Tetragonal K2HgSiTe4 from first principles

The starting structure is a calculated one, made by putting other elements into a structure from the Materials Project or the Crystallography Open Database and relaxing it with the learned potential PET-OMat.

Method
VASP relaxed the cell in HSE06, with PBE PAW potentials (Si, K_sv, Te_GW, Hg), a 450 eV cutoff, Gaussian smearing of 0.02 eV, 25% exact exchange screened at 0.2 1/Å, and energies, forces and stresses corrected to twice the k-points along each axis by r2SCAN's change. A copy was also relaxed with r2SCAN (VASP) and the machine-learned potential PET-MAD-S 1.6.

Computing times, on virtual CPUs of a shared Intel Xeon server
Method | k-points | One run
HSE06 (VASP) | 3×3×3 | 9.4 min on 2 CPUs
r2SCAN (VASP) | 5×5×5 | 4 min on 1 CPU
mBJ (VASP) | 5×5×5 | 3.3 min on 1 CPU
MVS (VASP) | 5×5×5 | 3 min on 1 CPU
PBE0 (VASP) | 2×2×2 | 2.6 min on 2 CPUs
PET-MAD-S 1.6 | n/a | under 1 s on 1 CPU
One run is the wall time to compute the 8-atom cell from scratch, at fixed geometry with those k-points, plus any analysis of its bands, orbitals and charges, which differs between methods. Semilocal runs correct the energies, forces and stresses of HSE06 (VASP) and PBE0 (VASP) for a coarse k-mesh, and a single run's time leaves them out.

Spin-orbit coupling is left out of the properties listed below, though the crystal holds Hg and Te.

Structure
The crystal is tetragonal, I-42m (No. 121), with a = 8.664 Å, c = 7.273 Å. Its sites are Si 2b (0, 0, 1/2); K 4c (0, 1/2, 0); Te 8i (0.337, 0.337, 0.215); Hg 2a (0, 0, 0). Si has 4 Te at 2.54 Å; Hg has 4 Te at 2.88 Å.

Properties
Property | HSE06 | r2SCAN | PET-MAD-S 1.6
Band gap (eV) | 1.57 | 1.06 | n/a
Formation energy (eV/atom) | −0.632 | −0.654 | −0.687
Volume per atom (Å³) | 34.12 | 33.81 | 33.37
Bulk modulus (GPa) | n/a | n/a | 19
Harmonic-mean electron mass (m_e) | 0.343 | 0.342 | n/a

In HSE06 the gap is indirect. PBE0 typically makes a semiconductor's gap 0.5 eV too wide. The hybrid PBE0 in the program VASP disagrees on the band gap, giving 2.25 eV. PBEsol in the program VASP disagrees on the band gap, giving 0.65 eV.

Stability
At 0 K, PBEsol in the program VASP finds no imaginary vibration at the zone centre.